Relaxed structures: GaAl2P2As

In GaAl2P2As, every Al atom was replaced by In or Sb. Each began in the structure of GaAl2P2As, and the atoms and the lattice relaxed within its symmetry.

GaAl2P2As (P3m1), relaxed in LDA (VASP):
{"group": "P3m1", "cell": {"a": 3.888, "c": 9.52}, "sites": [["Al", "1b", "1/3", "2/3", 0.3324], ["Al", "1c", "2/3", "1/3", 0.6605], ["As", "1c", "2/3", "1/3", 0.9168], ["Ga", "1a", 0, 0, 0.0069], ["P", "1a", 0, 0, 0.2528], ["P", "1b", "1/3", "2/3", 0.5806]]}

GaAl2P2As (P3m1), relaxed in PBEsol (GPAW):
{"group": "P3m1", "cell": {"a": 3.922, "c": 9.61}, "sites": [["Al", "1b", "1/3", "2/3", 0.3331], ["Al", "1c", "2/3", "1/3", 0.6597], ["As", "1c", "2/3", "1/3", 0.9153], ["Ga", "1a", 0, 0, 0.0068], ["P", "1a", 0, 0, 0.2545], ["P", "1b", "1/3", "2/3", 0.5806]]}

GaAl2P2As (P3m1), relaxed in TPSS (VASP):
{"group": "P3m1", "cell": {"a": 3.931, "c": 9.636}, "sites": [["Al", "1b", "1/3", "2/3", 0.3328], ["Al", "1c", "2/3", "1/3", 0.6597], ["As", "1c", "2/3", "1/3", 0.9158], ["Ga", "1a", 0, 0, 0.0074], ["P", "1a", 0, 0, 0.2541], ["P", "1b", "1/3", "2/3", 0.5803]]}

GaAl2P2As (P3m1), relaxed in MS2 (GPAW):
{"group": "P3m1", "cell": {"a": 3.919, "c": 9.613}, "sites": [["Al", "1b", "1/3", "2/3", 0.3332], ["Al", "1c", "2/3", "1/3", 0.6598], ["As", "1c", "2/3", "1/3", 0.9153], ["Ga", "1a", 0, 0, 0.0066], ["P", "1a", 0, 0, 0.2547], ["P", "1b", "1/3", "2/3", 0.5805]]}

GaIn2P2As (P3m1), relaxed in LDA (VASP):
{"group": "P3m1", "cell": {"a": 4.073, "c": 9.986}, "sites": [["As", "1c", "2/3", "1/3", 0.9291], ["Ga", "1a", 0, 0, 0.0061], ["In", "1b", "1/3", "2/3", 0.3274], ["In", "1c", "2/3", "1/3", 0.6676], ["P", "1a", 0, 0, 0.24], ["P", "1b", "1/3", "2/3", 0.5797]]}

GaSb2P2As (P3m1), unstable to distortion according to a learned potential, relaxed in LDA (VASP):
{"group": "P3m1", "cell": {"a": 3.834, "c": 12.442}, "sites": [["As", "1c", "2/3", "1/3", 0.9471], ["Ga", "1a", 0, 0, 0.0138], ["P", "1a", 0, 0, 0.2064], ["P", "1b", "1/3", "2/3", 0.5769], ["Sb", "1b", "1/3", "2/3", 0.3169], ["Sb", "1c", "2/3", "1/3", 0.6889]]}

GaSb2P2As (P3m1), unstable to distortion according to a learned potential, relaxed in PBEsol (GPAW):
{"group": "P3m1", "cell": {"a": 3.856, "c": 12.752}, "sites": [["As", "1c", "2/3", "1/3", 0.9472], ["Ga", "1a", 0, 0, 0.0152], ["P", "1a", 0, 0, 0.2075], ["P", "1b", "1/3", "2/3", 0.5785], ["Sb", "1b", "1/3", "2/3", 0.3143], ["Sb", "1c", "2/3", "1/3", 0.6872]]}

GaSb2P2As (P3m1), unstable to distortion according to a learned potential, relaxed in PBE (CP2K) (doubtful: it relaxed to a cell whose proportions differ from the given one's by over 8%):
{"group": "P3m1", "cell": {"a": 3.902, "c": 13.909}, "sites": [["As", "1c", "2/3", "1/3", 0.9587], ["Ga", "1a", 0, 0, 0.0211], ["P", "1a", 0, 0, 0.2024], ["P", "1b", "1/3", "2/3", 0.582], ["Sb", "1b", "1/3", "2/3", 0.3023], ["Sb", "1c", "2/3", "1/3", 0.6834]]}

GaSb2P2As (P3m1), held on the lattice of GaAl2P2As, relaxed in LDA (VASP):
{"group": "P3m1", "cell": {"a": 3.888, "c": 9.519}, "sites": [["As", "1c", "2/3", "1/3", 0.037], ["Ga", "1a", 0, 0, 0.9045], ["P", "1a", 0, 0, 0.193], ["P", "1b", "1/3", "2/3", 0.5778], ["Sb", "1b", "1/3", "2/3", 0.3232], ["Sb", "1c", "2/3", "1/3", 0.7145]]}

GaSb2P2As (P3m1), held on the lattice of GaAl2P2As, relaxed in PBE (CP2K):
{"group": "P3m1", "cell": {"a": 3.951, "c": 9.685}, "sites": [["As", "1c", "2/3", "1/3", 0.0361], ["Ga", "1a", 0, 0, 0.906], ["P", "1a", 0, 0, 0.1938], ["P", "1b", "1/3", "2/3", 0.5777], ["Sb", "1b", "1/3", "2/3", 0.3237], ["Sb", "1c", "2/3", "1/3", 0.7127]]}
